GdTc4Al8 (I4/mmm)

The starting structure is that of LuFe4Al8 (I4/mmm), with Lu replaced by Gd, and Fe replaced by Tc.

VASP relaxed the atoms and the lattice in PBE+U, with PBE PAW potentials (Al, Tc_pv, Gd), a 520 eV cutoff, Gaussian smearing of 0.1 eV, U = 6 eV on Gd f and 6×6×6 k-points along the computed cell's own vectors. The spins are collinear and spin–orbit coupling is left out, so no moment has an orbital part. An atom's moment is the part within a sphere round it, so the atoms' moments needn't add up to the cell's. In a test, a search of spin orders like the one below ended with antiparallel spins for three in four known antiferromagnets, and with parallel ones for seven in eight ferromagnets.

Computing times, on virtual CPUs of a shared server
Method | k-points | Work | Runs | Total CPU time
PBE+U (VASP) | 6×6×6 | 1 cell of 13 atoms, relaxed | 6 | 6.9 h
A total includes any relaxation, mostly from another method's geometry, and further runs for band edges, spin states, other properties or references, whose cells and meshes can differ.

The PBE+U formation energy is against the pure elements, each relaxed by the same method, and has no fitted corrections. In a test on known compounds, such values lay typically 0.05 eV per atom from measured enthalpies, and over 0.18 in one case of ten. It doesn't show whether the crystal is stable against other compounds.

The crystal is tetragonal (I4/mmm). Its 13-atom cell in JSON:
{"lattice_angstrom": [[-4.5117, 4.5117, 2.6097], [4.5117, -4.5117, 2.6097], [4.5117, 4.5117, -2.6097]], "species": ["Al", "Al", "Al", "Al", "Al", "Al", "Al", "Al", "Tc", "Tc", "Tc", "Tc", "Gd"], "fractional": [[0.6555, 0.0, 0.6555], [0.5, 0.7171, 0.2171], [0.7171, 0.5, 0.2171], [0.2829, 0.5, 0.7829], [0.5, 0.2829, 0.7829], [0.3445, 0.0, 0.3445], [0.0, 0.6555, 0.6555], [0.0, 0.3445, 0.3445], [0.5, 0.0, 0.0], [0.0, 0.0, 0.5], [0.5, 0.5, 0.5], [0.0, 0.5, 0.0], [0.0, 0.0, 0.0]]}

Spin moments in μB, in the same order of atoms:
PBE+U: 0.00 0.00 0.00 0.00 0.00 0.00 0.00 0.00 −0.02 −0.02 −0.02 −0.02 6.92

Property | Method and value
Net spin moment of the 13-atom cell | PBE+U gives 7.15 μB
Formation energy | PBE+U gives −0.432 eV/atom
Volume | PBE+U gives 16.35 Å³ per atom

In PBE+U the state given has parallel spins, and no gap or one of under 0.1 eV. Its spins started with sizes of 7 μB on Gd. The crystal was first relaxed from a start with parallel spins, and two other patterns of signs were then tried at that geometry. The first state is the one given. The nearest other had antiparallel spins that cancel, and lay within 1 meV per atom of Gd of it, above or below. So small a difference leaves the true order open. The relaxation kept the symmetry of the atoms and their starting spins. Any distortions of under 0.02 Å were then averaged out.